Relaxed structures from a DFT study of interstitial Zn in YOF (R-3m)

They can include metastable forms and reference structures, such as a clean host or a free molecule. Learned potentials proposed many of the starting structures, and made any amorphous part.

A periodic cell (F22O22Y22Zn), relaxed in HSE06:
67
Lattice="7.5924 -6.5752 0 -7.5924 -2.1917 6.2998 -1.8981 -7.6711 -6.2998" pbc="T T T"
F 0.004 -8.63 -5.577
Y 3.797 -13.159 -4.538
Y -1.946 -9.835 -4.498
Y 1.94 -9.842 -4.496
O 3.804 -10.955 -3.984
O -1.908 -7.672 -3.979
O 1.911 -7.67 -3.987
O -0.005 -10.956 -3.878
O -0.009 -13.16 -2.266
O -5.702 -9.851 -2.308
O 1.915 -9.868 -2.267
O 5.684 -9.87 -2.317
O -1.909 -9.849 -2.263
O -3.806 -6.581 -2.289
O -0.014 -6.577 -2.315
Y 5.69 -7.666 -1.765
Y -0.045 -4.404 -1.804
Y -3.798 -10.956 -1.741
Y -0.004 -10.958 -1.696
Y 3.804 -10.965 -1.734
Y -5.699 -7.677 -1.731
Y -1.904 -7.664 -1.73
Y 1.902 -7.678 -1.744
F -1.912 -12.06 -0.684
F 1.897 -12.058 -0.697
F -5.58 -11.981 -0.723
F -7.605 -8.757 -0.714
F -3.811 -8.771 -0.679
F 0.011 -8.759 -0.69
F 3.811 -8.753 -0.69
F 1.901 -5.624 -0.726
F -1.918 -5.491 -0.726
F -0.13 -2.113 -0.72
Zn 1.897 -3.298 0.01
F -1.919 -14.263 0.688
F -3.782 -10.955 0.718
F -0.003 -10.959 0.692
F -5.71 -7.684 0.685
F -1.886 -7.671 0.676
F 1.903 -7.685 0.715
F 5.668 -7.651 0.732
F -0.138 -4.45 0.713
F 3.927 -4.458 0.712
F -3.785 -4.383 0.68
Y -1.908 -12.054 1.732
Y -7.6 -8.765 1.741
Y -3.792 -8.776 1.726
Y 0.001 -8.767 1.729
Y 3.796 -8.76 1.736
Y -5.696 -5.483 1.691
Y -1.903 -5.486 1.74
Y 1.894 -5.533 1.804
O -1.892 -9.863 2.284
O 1.903 -9.857 2.264
O -7.615 -6.575 2.263
O -3.79 -6.594 2.258
O 0.001 -6.589 2.306
O 3.782 -6.581 2.323
O -1.91 -3.28 2.318
O -5.692 -5.488 3.87
O -3.788 -8.77 3.974
O 0.01 -8.764 3.972
O -1.894 -5.492 3.984
Y -3.759 -6.609 4.495
Y -5.694 -3.247 4.498
Y -0.006 -6.588 4.563
F -1.874 -7.701 5.568

A periodic cell (F22O22Y22Zn, charge +2), relaxed in DD-RSH-CAM:
67
Lattice="7.5924 -6.5752 0 -7.5924 -2.1917 6.2998 -1.8981 -7.6711 -6.2998" pbc="T T T"
F 0.008 -8.692 -5.71
Y 3.787 -13.12 -4.563
Y -2.035 -9.774 -4.519
Y 2.018 -9.77 -4.513
O -0.009 -10.93 -4.415
O 3.805 -10.929 -4.002
O -1.921 -7.647 -4.003
O 1.911 -7.644 -3.986
O 0.007 -13.055 -2.329
O -1.859 -9.883 -2.325
O 1.833 -9.879 -2.317
O 5.683 -9.866 -2.31
O -5.693 -9.84 -2.312
O -3.808 -6.552 -2.309
O -0.02 -6.58 -2.327
Y 5.698 -7.677 -1.751
Y -0.121 -4.453 -1.799
Y -3.801 -10.951 -1.737
Y 3.782 -10.953 -1.741
Y -0.016 -10.936 -1.665
Y -1.912 -7.665 -1.741
Y 1.888 -7.657 -1.734
Y -5.669 -7.645 -1.749
F -1.915 -12.043 -0.687
F 1.902 -12.042 -0.655
F -3.774 -8.766 -0.725
F 3.765 -8.769 -0.722
F -7.593 -8.685 -0.749
F -0.019 -8.735 -0.684
F -1.926 -5.495 -0.728
F -5.668 -12.033 -0.604
F 1.888 -5.52 -0.619
F -0.014 -2.167 -0.606
Zn 1.897 -3.259 -0.013
F -0.007 -10.948 0.644
F -0.034 -4.395 0.595
F 3.81 -4.396 0.599
F -1.873 -14.222 0.711
F -3.776 -10.919 0.709
F -5.68 -7.679 0.672
F 1.893 -7.718 0.729
F 5.65 -7.654 0.695
F -1.924 -7.645 0.712
F -3.782 -4.374 0.676
Y -1.887 -12.037 1.728
Y -7.587 -8.755 1.719
Y -0.031 -8.765 1.733
Y 3.79 -8.774 1.722
Y -3.789 -8.749 1.727
Y -5.683 -5.479 1.659
Y -1.896 -5.461 1.723
Y 1.899 -5.61 1.781
O -1.892 -9.861 2.293
O 1.888 -9.926 2.307
O -0.004 -6.574 2.3
O 3.794 -6.581 2.301
O -7.534 -6.535 2.304
O -3.838 -6.532 2.313
O -1.917 -3.275 2.304
O -3.776 -8.77 3.99
O -0.005 -8.738 3.985
O -1.885 -5.465 3.982
O -5.69 -5.473 4.385
Y -3.667 -6.643 4.508
Y -5.7 -3.123 4.495
Y 0.003 -6.539 4.561
F -1.856 -7.661 5.587

A periodic cell (F22O22Y22Zn, charge +1, net moment 1 μB), relaxed in DD-RSH-CAM:
67
Lattice="7.5924 -6.5752 0 -7.5924 -2.1917 6.2998 -1.8981 -7.6711 -6.2998" pbc="T T T"
F -0.004 -8.702 -5.614
Y 3.792 -13.145 -4.545
Y -2.001 -9.803 -4.486
Y 1.994 -9.809 -4.483
O -0.003 -10.957 -4.061
O 3.807 -10.954 -3.984
O -1.915 -7.661 -3.983
O 1.909 -7.662 -3.985
O -0.002 -13.142 -2.285
O -5.696 -9.851 -2.309
O -1.9 -9.864 -2.286
O 1.891 -9.869 -2.284
O 5.681 -9.871 -2.317
O -3.803 -6.574 -2.291
O -0.013 -6.587 -2.318
Y 5.694 -7.68 -1.757
Y -0.097 -4.439 -1.819
Y -3.804 -10.964 -1.732
Y -0.006 -10.96 -1.729
Y 3.794 -10.966 -1.723
Y -5.68 -7.666 -1.722
Y -1.907 -7.669 -1.725
Y 1.897 -7.67 -1.732
F -1.913 -12.056 -0.693
F 1.897 -12.054 -0.677
F -5.641 -12.025 -0.683
F -7.599 -8.752 -0.715
F -3.8 -8.776 -0.689
F 0.001 -8.761 -0.696
F 3.799 -8.763 -0.695
F -1.911 -5.488 -0.716
F 1.9 -5.55 -0.685
F -0.061 -2.158 -0.682
Zn 1.896 -3.291 0.006
F -1.906 -14.254 0.692
F -3.788 -10.955 0.712
F -0.004 -10.963 0.672
F -5.699 -7.681 0.691
F -1.898 -7.666 0.686
F 1.9 -7.692 0.713
F 5.672 -7.659 0.72
F -3.786 -4.386 0.69
F -0.06 -4.416 0.679
F 3.854 -4.417 0.68
Y -1.899 -12.052 1.72
Y -7.595 -8.772 1.729
Y -3.791 -8.772 1.722
Y -0.019 -8.777 1.72
Y 3.797 -8.771 1.728
Y -5.693 -5.483 1.725
Y -1.895 -5.479 1.729
Y 1.898 -5.596 1.819
O -1.896 -9.869 2.288
O 1.895 -9.876 2.282
O -7.591 -6.573 2.28
O -3.798 -6.578 2.282
O -0.004 -6.592 2.306
O 3.794 -6.588 2.32
O -1.915 -3.286 2.316
O -3.784 -8.78 3.98
O -0.003 -8.759 3.976
O -5.695 -5.487 4.05
O -1.886 -5.485 3.981
Y -3.701 -6.637 4.483
Y -5.698 -3.181 4.48
Y -0.007 -6.577 4.57
F -1.881 -7.689 5.579

A periodic cell (F22O22Y22Zn), relaxed in DD-RSH-CAM:
67
Lattice="7.5924 -6.5752 0 -7.5924 -2.1917 6.2998 -1.8981 -7.6711 -6.2998" pbc="T T T"
F 0.001 -8.628 -5.57
Y 3.794 -13.156 -4.539
Y -1.958 -9.828 -4.485
Y 1.953 -9.835 -4.484
O 3.805 -10.954 -3.979
O -1.914 -7.67 -3.974
O 1.912 -7.67 -3.981
O -0.004 -10.956 -3.881
O -0.009 -13.165 -2.265
O 1.917 -9.862 -2.265
O 5.683 -9.871 -2.322
O -5.702 -9.848 -2.313
O -1.915 -9.849 -2.261
O -3.808 -6.581 -2.29
O -0.016 -6.579 -2.32
Y 5.693 -7.668 -1.765
Y -0.055 -4.411 -1.816
Y -3.802 -10.959 -1.738
Y -0.004 -10.96 -1.701
Y 3.803 -10.964 -1.733
Y -5.699 -7.676 -1.726
Y -1.906 -7.663 -1.728
Y 1.903 -7.672 -1.741
F -1.913 -12.06 -0.686
F 1.897 -12.057 -0.695
F -5.575 -11.981 -0.727
F -7.605 -8.757 -0.717
F -3.812 -8.772 -0.68
F 0.012 -8.76 -0.694
F 3.813 -8.75 -0.693
F 1.903 -5.626 -0.731
F -1.92 -5.492 -0.731
F -0.134 -2.11 -0.724
Zn 1.897 -3.295 0.008
F -1.921 -14.266 0.691
F -3.78 -10.953 0.724
F -0.003 -10.96 0.691
F -5.71 -7.683 0.689
F -1.885 -7.671 0.677
F 1.903 -7.686 0.718
F 5.667 -7.648 0.739
F -0.138 -4.453 0.719
F 3.93 -4.46 0.717
F -3.784 -4.382 0.682
Y -1.909 -12.054 1.729
Y -7.601 -8.769 1.738
Y -3.792 -8.778 1.724
Y 0 -8.767 1.725
Y 3.796 -8.758 1.733
Y -5.695 -5.483 1.696
Y -1.899 -5.484 1.737
Y 1.894 -5.547 1.817
O -1.891 -9.863 2.286
O 1.903 -9.854 2.261
O -7.617 -6.579 2.261
O -3.783 -6.595 2.255
O 0.002 -6.592 2.31
O 3.782 -6.582 2.33
O -1.913 -3.277 2.323
O -5.694 -5.488 3.871
O -3.782 -8.771 3.97
O 0.011 -8.763 3.965
O -1.891 -5.495 3.978
Y -3.747 -6.613 4.481
Y -5.694 -3.232 4.484
Y -0.006 -6.59 4.566
F -1.874 -7.703 5.561
